Relaxed structures: Ba2ZrSnO6

In Ba2ZrSnO6, every Ba atom was replaced by Mg, Ca or Pb. Each began in the structure of Ba2ZrSnO6, and the atoms and the lattice relaxed within its symmetry.

Ba2ZrSnO6 (Fm-3m), relaxed in LDA (GPAW):
{"group": "Fm-3m", "cell": {"a": 8.216}, "sites": [["Ba", "8c", 0.25, 0.25, 0.25], ["O", "24e", 0, 0, 0.2492], ["Sn", "4a", 0, 0, 0], ["Zr", "4b", 0, 0, 0.5]]}

Ba2ZrSnO6 (Fm-3m), relaxed in rSCAN (VASP):
{"group": "Fm-3m", "cell": {"a": 8.327}, "sites": [["Ba", "8c", 0.25, 0.25, 0.25], ["O", "24e", 0, 0, 0.2487], ["Sn", "4a", 0, 0, 0], ["Zr", "4b", 0, 0, 0.5]]}

Mg2ZrSnO6 (Fm-3m), unstable to distortion according to a learned potential, relaxed in r2SCAN (VASP):
{"group": "Fm-3m", "cell": {"a": 8.066}, "sites": [["Mg", "8c", 0.25, 0.25, 0.25], ["O", "24e", 0, 0, 0.2477], ["Sn", "4a", 0, 0, 0], ["Zr", "4b", 0, 0, 0.5]]}

Mg2ZrSnO6 (Fm-3m), unstable to distortion according to a learned potential, relaxed in LDA (GPAW):
{"group": "Fm-3m", "cell": {"a": 7.963}, "sites": [["Mg", "8c", 0.25, 0.25, 0.25], ["O", "24e", 0, 0, 0.2481], ["Sn", "4a", 0, 0, 0], ["Zr", "4b", 0, 0, 0.5]]}

Mg2ZrSnO6 (Fm-3m), unstable to distortion according to a learned potential, relaxed in rSCAN (VASP):
{"group": "Fm-3m", "cell": {"a": 8.055}, "sites": [["Mg", "8c", 0.25, 0.25, 0.25], ["O", "24e", 0, 0, 0.2478], ["Sn", "4a", 0, 0, 0], ["Zr", "4b", 0, 0, 0.5]]}

Ca2ZrSnO6 (Fm-3m), unstable to distortion according to a learned potential, relaxed in LDA (GPAW):
{"group": "Fm-3m", "cell": {"a": 8.016}, "sites": [["Ca", "8c", 0.25, 0.25, 0.25], ["O", "24e", 0, 0, 0.2485], ["Sn", "4a", 0, 0, 0], ["Zr", "4b", 0, 0, 0.5]]}

Ca2ZrSnO6 (Fm-3m), unstable to distortion according to a learned potential, relaxed in rSCAN (VASP):
{"group": "Fm-3m", "cell": {"a": 8.122}, "sites": [["Ca", "8c", 0.25, 0.25, 0.25], ["O", "24e", 0, 0, 0.2481], ["Sn", "4a", 0, 0, 0], ["Zr", "4b", 0, 0, 0.5]]}

Pb2ZrSnO6 (Fm-3m), unstable to distortion according to a learned potential, relaxed in LDA (GPAW):
{"group": "Fm-3m", "cell": {"a": 8.115}, "sites": [["O", "24e", 0, 0, 0.2486], ["Pb", "8c", 0.25, 0.25, 0.25], ["Sn", "4a", 0, 0, 0], ["Zr", "4b", 0, 0, 0.5]]}

Pb2ZrSnO6 (Fm-3m), unstable to distortion according to a learned potential, relaxed in rSCAN (VASP):
{"group": "Fm-3m", "cell": {"a": 8.229}, "sites": [["O", "24e", 0, 0, 0.2481], ["Pb", "8c", 0.25, 0.25, 0.25], ["Sn", "4a", 0, 0, 0], ["Zr", "4b", 0, 0, 0.5]]}

Pb2ZrSnO6 (Fm-3m), held on the lattice of Ba2ZrSnO6, relaxed in r2SCAN (VASP):
{"group": "Fm-3m", "cell": {"a": 8.337}, "sites": [["O", "24e", 0, 0, 0.2482], ["Pb", "8c", 0.25, 0.25, 0.25], ["Sn", "4a", 0, 0, 0], ["Zr", "4b", 0, 0, 0.5]]}

Pb2ZrSnO6 (Fm-3m), held on the lattice of Ba2ZrSnO6, relaxed in PBEsol (VASP):
{"group": "Fm-3m", "cell": {"a": 8.301}, "sites": [["O", "24e", 0, 0, 0.2488], ["Pb", "8c", 0.25, 0.25, 0.25], ["Sn", "4a", 0, 0, 0], ["Zr", "4b", 0, 0, 0.5]]}

Pb2ZrSnO6 (Fm-3m), held on the lattice of Ba2ZrSnO6, relaxed in LDA (GPAW):
{"group": "Fm-3m", "cell": {"a": 8.216}, "sites": [["O", "24e", 0, 0, 0.2487], ["Pb", "8c", 0.25, 0.25, 0.25], ["Sn", "4a", 0, 0, 0], ["Zr", "4b", 0, 0, 0.5]]}

Pb2ZrSnO6 (Fm-3m), held on the lattice of Ba2ZrSnO6, relaxed in rSCAN (VASP):
{"group": "Fm-3m", "cell": {"a": 8.327}, "sites": [["O", "24e", 0, 0, 0.2483], ["Pb", "8c", 0.25, 0.25, 0.25], ["Sn", "4a", 0, 0, 0], ["Zr", "4b", 0, 0, 0.5]]}
